Cubic Cr3IrN from first principles

The starting structure is Materials Project mp-505628.

Method
We optimised the atoms and lattice with plane-wave PBEsol in VASP, keeping the symmetry. We then ran the hybrid HSE12s (VASP) and r2SCAN+SOC (VASP) on the result.

Computing times, on virtual CPUs of a shared Intel Xeon server
Method | k-points | One run
PBEsol (VASP) | 10×10×10 | not given
r2SCAN+SOC (VASP) | 10×10×10 | not given
r2SCAN (VASP) | 10×10×10 | not given
r2SCAN-L (VASP) | 10×10×10 | not given
HSE12s (VASP) | 5×5×5 | not given
RPA@r2SCAN (VASP) | n/a | not given
PBEsol+DMFT (w2dynamics) | 18×18×18 | 8.2 min on 8 CPUs
One run is the wall time to compute the 5-atom cell from scratch, at fixed geometry with those k-points, plus any analysis of its bands, orbitals and charges, which differs between methods. The RPA's time for a cell covers about twenty starts of its program, on the primitive cell and several k-meshes, which count as one run. DMFT's k-points and times are for primitive cells, which can have fewer atoms, and one run covers its bands and all the iterations of its loop.

HSE12s is a refit of the screened hybrid HSE06, with more exact exchange of half the range. The spins were started parallel, and another order may lie lower. A review of the runs doubts the spin moment per atom from HSE12s (VASP), as the run may have ended in a false, metastable or unconverged electronic or spin state.

Structure
data_Cr3IrN
_symmetry_space_group_name_H-M 'Pm-3m'
_symmetry_Int_Tables_number 221
_cell_length_a 3.77
_cell_length_b 3.77
_cell_length_c 3.77
_cell_angle_alpha 90
_cell_angle_beta 90
_cell_angle_gamma 90
loop_
_atom_site_label
_atom_site_fract_x
_atom_site_fract_y
_atom_site_fract_z
N1 0.5 0.5 0.5
Cr1 0 0.5 0.5
Ir1 0 0 0

Properties
Formation energy (eV/atom): PBEsol gives −0.387
Spin moment per atom (μB): PBEsol gives 0.00, HSE12s gives 0.17, r2SCAN+SOC gives 0.55
Volume per atom (Å³): PBEsol gives 10.72
Bulk modulus (GPa): PBEsol gives 326

It has no band gap in PBEsol, and the states at the Fermi level are mainly Cr d. r2SCAN in the program VASP disagrees on the spin moment per atom, giving 1.13 μB. The machine-learned potential PET-OMat-S disagrees on the bulk modulus, giving 228 GPa. The hybrid HSE06 in the program VASP has no result, as it failed a test of convergence. Dynamical mean-field theory (PBEsol+DMFT in w2dynamics; U = 5.7 eV and J = 0.7 eV on Cr d; a static U of 6 eV on N p) describes the paramagnet at 600 K. Such results depend on U and J, and some true Mott insulators stay metals. The paramagnet is a Fermi liquid. It has a mass enhancement of 1.5 and no large unscreened d moment.

Experiment
The measured lattice constant a is 3.843 Å (quoted by Singh, 2023), while PBEsol gives 3.770 Å. The measured volume per atom is 11.35 Å³ (quoted by Singh, 2023), while PBEsol gives 10.72 Å³.

Stability
At 0 K, PBEsol finds it unstable, with imaginary vibration at the zone centre (down to 142i cm⁻¹), though r2SCAN in the program VASP finds no imaginary vibration at the zone centre. The RPA's numerical error is about 5 meV per atom in a crystal with a clear gap and 15 in one without, or at times three times that, so it doesn't resolve smaller differences. Its formation energies count from magnetic elements whose own energies can be 0.1 to 0.2 eV per atom off. In RPA@r2SCAN (VASP), at the PBEsol geometry and so with some strain energy, this crystal's formation energy from the elements is −0.315 eV/atom.